Relaxed structures: In2B2PAs3

One point defect at a time was put into In2B2PAs3: B vacancy (site 1 of 2); As-on-B antisite (site 1 of 2); As vacancy (next to 2 B). The perfect cell has 32 atoms. Its lattice was held, and the atoms relaxed.

In2B2PAs3 (Cm), relaxed in r2SCAN+rVV10:
{"group": "Cm", "cell": {"a": 13.669, "b": 3.739, "c": 6.738, "beta": 115.09}, "sites": [["As", "2a", 0.2485, 0.5, 0.3772], ["As", "2a", 0.2526, 0, 0.9511], ["As", "2a", 0.4788, 0.5, 0.2587], ["B", "2a", 0.1885, 0.5, 0.0399], ["B", "2a", 0.433, 0, 0.0812], ["In", "2a", 0.178, 0, 0.5266], ["In", "2a", 0.4506, 0.5, 0.6199], ["P", "2a", 0.0198, 0.5, 0.8954]]}

A neutral B vacancy (site 1 of 2) in In2B2PAs3 (Cm), 32-atom cell, relaxed in r2SCAN:
31
Lattice="0 7.5084 0 3.3467 3.7542 -5.8697 -11.2411 3.7542 -5.3674" pbc="T T T"
P -7.963 9.385 -10.366
As -6.078 13.14 -9.631
B -6.178 9.385 -9.249
As -6.084 7.704 -7.922
As -6.084 11.067 -7.922
As -3.342 5.631 -7.742
As -3.094 9.385 -7.427
In -0.859 5.631 -6.968
B -4.123 7.553 -6.921
B -4.123 11.218 -6.921
In -0.64 9.385 -6.672
In -8.007 7.903 -5.994
In -8.007 10.868 -5.994
P 2.96 9.385 -5.244
As -0.675 3.86 -5.136
As -0.675 7.402 -5.136
P -4.065 3.753 -4.88
P -4.065 7.51 -4.88
As -7.993 5.631 -4.797
In -5.779 9.385 -4.417
In 1.722 3.815 -4.213
In 1.722 7.448 -4.213
In -5.53 5.631 -4.015
B -2.267 3.759 -3.83
B -2.267 7.504 -3.83
As -2.017 1.877 -2.558
As -2.085 5.631 -2.601
As 0.865 3.796 -1.751
As 0.865 7.467 -1.751
B -0.26 5.631 -1.394
B -0.085 1.877 -1.196

A neutral B vacancy (site 1 of 2) in In2B2PAs3 (Cm), 32-atom cell, relaxed in PBEsol:
31
Lattice="0 7.4615 0 3.3718 3.7308 -5.8293 -11.1692 3.7308 -5.2414" pbc="T T T"
P -7.859 9.327 -10.213
As -5.915 13.058 -9.485
B -6.106 9.327 -9.11
As -6.025 7.659 -7.791
As -6.025 10.995 -7.791
As -3.37 5.596 -7.663
As -3.055 9.327 -7.276
In -0.85 5.596 -6.991
B -4.085 7.507 -6.804
B -4.085 11.147 -6.804
In -0.575 9.327 -6.596
In -7.943 7.859 -5.878
In -7.943 10.795 -5.878
P 3.017 9.327 -5.219
As -0.637 3.88 -5.085
As -0.637 7.312 -5.085
P -4.01 3.734 -4.793
P -4.01 7.458 -4.793
As -7.939 5.596 -4.68
In -5.733 9.327 -4.347
In 1.77 3.781 -4.173
In 1.77 7.411 -4.173
In -5.477 5.596 -3.897
B -2.23 3.74 -3.788
B -2.23 7.453 -3.788
As -2.057 5.596 -2.574
As -1.973 1.865 -2.535
As 0.853 3.765 -1.733
As 0.853 7.427 -1.733
B -0.254 5.596 -1.389
B -0.097 1.865 -1.19

A neutral B vacancy (site 1 of 2) in In2B2PAs3 (Cm), 32-atom cell, relaxed in r2SCAN+rVV10:
31
Lattice="0 7.4779 0 3.3467 3.739 -5.8479 -11.2127 3.739 -5.3311" pbc="T T T"
P -7.934 9.347 -10.312
As -6.047 13.086 -9.579
B -6.158 9.347 -9.2
As -6.068 7.668 -7.878
As -6.068 11.027 -7.878
As -3.335 5.608 -7.712
As -3.083 9.347 -7.382
In -0.854 5.608 -6.954
B -4.11 7.52 -6.886
B -4.11 11.175 -6.886
In -0.627 9.347 -6.645
In -7.984 7.873 -5.96
In -7.984 10.822 -5.96
P 2.964 9.347 -5.224
As -0.667 3.85 -5.114
As -0.667 7.367 -5.114
P -4.05 3.737 -4.849
As -7.97 5.608 -4.764
P -4.05 7.48 -4.849
In -5.767 9.347 -4.398
In 1.726 3.799 -4.196
In 1.726 7.418 -4.196
In -5.513 5.608 -3.982
B -2.255 3.743 -3.808
B -2.255 7.474 -3.808
As -2.076 5.608 -2.587
As -2.004 1.869 -2.542
As 0.865 3.779 -1.744
As 0.865 7.438 -1.744
B -0.257 5.608 -1.391
B -0.087 1.869 -1.193

A neutral As-on-B antisite (site 1 of 2) in In2B2PAs3 (Cm), 32-atom cell, relaxed in r2SCAN:
32
Lattice="0 7.5084 0 3.3467 3.7542 -5.8697 -11.2411 3.7542 -5.3674" pbc="T T T"
P -8.021 9.225 -10.328
As -6.46 13.312 -9.334
B -6.234 9.408 -9.231
As -6.084 11.17 -8.006
As -3.396 5.862 -7.484
As -6.013 8.326 -7.392
As -3.114 9.618 -7.345
In -0.914 5.779 -6.847
B -4.162 11.416 -6.837
B -4.116 7.791 -6.715
In -0.658 9.624 -6.619
In -8.01 6.895 -6.537
In -8.128 10.924 -6.412
P 2.84 9.165 -5.305
As -0.784 7.617 -5.106
As -0.739 4.049 -5.004
As -7.999 8.906 -4.937
P -4.147 3.909 -4.798
P -4.08 7.698 -4.704
As -7.992 5.215 -4.603
In 1.58 7.253 -4.252
In 1.659 3.61 -4.236
In -5.681 9.562 -4.042
In -5.578 5.816 -3.947
B -2.356 3.797 -3.758
B -2.315 7.541 -3.725
As -2.133 5.599 -2.552
As -2.112 1.835 -2.473
As 0.753 3.575 -1.779
As 0.686 7.396 -1.789
B -0.313 5.504 -1.395
B -0.243 1.765 -1.214

A neutral As-on-B antisite (site 1 of 2) in In2B2PAs3 (Cm), 32-atom cell, relaxed in PBEsol:
32
Lattice="0 7.4615 0 3.3718 3.7308 -5.8293 -11.1692 3.7308 -5.2414" pbc="T T T"
P -7.959 9.172 -10.156
As -6.195 13.179 -9.267
B -6.163 9.368 -9.187
As -6.008 11.049 -7.862
As -3.403 5.834 -7.45
As -5.929 8.182 -7.428
As -3.03 9.597 -7.256
In -7.893 6.446 -6.876
In -0.905 5.704 -6.792
B -4.123 11.342 -6.741
B -4.016 7.781 -6.649
In -0.586 9.716 -6.446
In -8.097 10.676 -6.26
P 2.893 9.145 -5.209
As -0.761 7.591 -5.084
As -7.875 8.488 -5.025
P -4.103 3.918 -4.718
As -0.663 4.148 -4.739
P -4.016 7.707 -4.662
As -7.936 5.175 -4.57
In 1.598 7.233 -4.17
In -5.688 9.532 -4.052
In 1.735 3.579 -3.964
In -5.528 5.848 -3.904
B -2.275 7.524 -3.68
B -2.359 3.785 -3.627
As -2.166 5.635 -2.482
As -2.1 1.845 -2.424
As 0.65 7.426 -1.726
As 0.723 3.705 -1.391
B -0.38 5.58 -1.347
B -0.297 1.824 -1.155

A neutral As-on-B antisite (site 1 of 2) in In2B2PAs3 (Cm), 32-atom cell, relaxed in r2SCAN+rVV10:
32
Lattice="0 7.4779 0 3.3467 3.739 -5.8479 -11.2127 3.739 -5.3311" pbc="T T T"
P -7.994 9.164 -10.267
As -6.426 13.27 -9.299
B -6.215 9.367 -9.187
As -6.064 11.138 -7.972
As -3.398 5.862 -7.462
As -5.997 8.306 -7.338
As -3.097 9.602 -7.309
In -0.914 5.784 -6.836
B -4.152 11.39 -6.806
B -4.094 7.775 -6.68
In -0.641 9.635 -6.584
In -7.956 6.79 -6.531
In -8.102 10.84 -6.386
P 2.843 9.103 -5.277
As -0.778 7.617 -5.089
As -0.73 4.085 -4.96
As -7.982 8.812 -4.922
P -4.136 3.91 -4.772
P -4.062 7.686 -4.675
As -7.968 5.145 -4.554
In 1.656 3.567 -4.209
In 1.572 7.195 -4.233
In -5.682 9.542 -4.037
In -5.567 5.815 -3.927
B -2.351 3.782 -3.731
B -2.301 7.514 -3.703
As -2.102 1.83 -2.456
As -2.126 5.58 -2.532
As 0.767 3.549 -1.754
As 0.683 7.357 -1.776
B -0.308 5.473 -1.384
B -0.243 1.751 -1.201

A neutral As vacancy (next to 2 B) in In2B2PAs3 (Cm), 32-atom cell, relaxed in r2SCAN (doubtful: the result may have an error that comes from the set-up or the analysis):
31
Lattice="0 7.5084 0 3.3467 3.7542 -5.8697 -11.2411 3.7542 -5.3674" pbc="T T T"
P -8.059 9.359 -10.468
P -8.059 13.166 -10.468
B -6.237 9.354 -9.399
B -6.237 13.172 -9.399
As -6.068 11.263 -8.166
As -6.029 7.508 -8.096
As -3.206 5.607 -7.445
As -3.206 9.41 -7.445
B -4.142 7.508 -6.876
B -4.173 11.263 -6.883
In -8.44 7.508 -6.766
In -0.783 5.514 -6.606
In -0.783 9.503 -6.606
In -7.979 11.263 -6.388
As -0.749 7.508 -5.08
As -8.057 5.775 -4.913
As -8.057 9.241 -4.913
P -4.12 3.754 -4.776
As -0.626 3.754 -4.768
P -4.089 7.508 -4.804
In 1.684 7.508 -4.315
In -5.631 5.665 -4.034
In -5.631 9.352 -4.034
In 1.787 3.754 -3.912
B -2.299 7.508 -3.706
B -2.319 3.754 -3.616
As -2.098 1.801 -2.39
As -2.098 5.707 -2.39
As 0.807 7.508 -1.808
B -0.425 1.441 -1.111
B -0.425 6.067 -1.111

A neutral As vacancy (next to 2 B) in In2B2PAs3 (Cm), 32-atom cell, relaxed in PBEsol (doubtful: the result may have an error that comes from the set-up or the analysis):
31
Lattice="0 7.4615 0 3.3718 3.7308 -5.8293 -11.1692 3.7308 -5.2414" pbc="T T T"
P -7.94 9.311 -10.314
P -7.94 13.074 -10.314
B -6.167 9.288 -9.231
B -6.167 13.097 -9.231
As -6.001 11.192 -8.015
As -6.001 7.462 -7.936
As -3.182 5.581 -7.325
As -3.182 9.342 -7.325
B -4.119 7.462 -6.768
B -4.135 11.192 -6.78
In -8.513 7.462 -6.653
In -0.726 5.479 -6.583
In -0.726 9.444 -6.583
In -7.896 11.192 -6.23
As -0.696 7.462 -5.041
As -8.008 5.777 -4.77
As -8.008 9.147 -4.77
P -4.069 3.731 -4.71
As -0.603 3.731 -4.737
P -4.031 7.462 -4.725
In 1.733 7.462 -4.257
In 1.82 3.731 -3.962
In -5.571 5.629 -3.933
In -5.571 9.294 -3.933
B -2.248 7.462 -3.675
B -2.289 3.731 -3.577
As -2.048 1.8 -2.386
As -2.048 5.662 -2.386
As 0.821 7.462 -1.779
B -0.381 1.475 -1.122
B -0.381 5.987 -1.122

A neutral As vacancy (next to 2 B) in In2B2PAs3 (Cm), 32-atom cell, relaxed in r2SCAN+rVV10 (doubtful: the result may have an error that comes from the set-up or the analysis):
31
Lattice="0 7.4779 0 3.3467 3.739 -5.8479 -11.2127 3.739 -5.3311" pbc="T T T"
P -8.024 9.326 -10.412
P -8.024 13.107 -10.412
B -6.216 9.314 -9.338
B -6.216 13.12 -9.338
As -6.048 11.217 -8.115
As -6.022 7.478 -8.036
As -3.196 5.587 -7.408
As -3.196 9.369 -7.408
B -4.132 7.478 -6.838
B -4.161 11.217 -6.848
In -8.455 7.478 -6.724
In -0.772 5.489 -6.592
In -0.772 9.467 -6.592
In -7.952 11.217 -6.345
As -0.739 7.478 -5.066
As -8.038 5.757 -4.873
As -8.038 9.198 -4.873
P -4.105 3.739 -4.751
As -0.619 3.739 -4.751
P -4.071 7.478 -4.775
In 1.685 7.478 -4.297
In -5.615 5.642 -4.009
In -5.615 9.313 -4.009
In 1.787 3.739 -3.912
B -2.285 7.478 -3.692
B -2.31 3.739 -3.598
As -2.084 1.8 -2.384
As -2.084 5.678 -2.384
As 0.812 7.478 -1.801
B -0.408 1.456 -1.114
B -0.408 6.022 -1.114
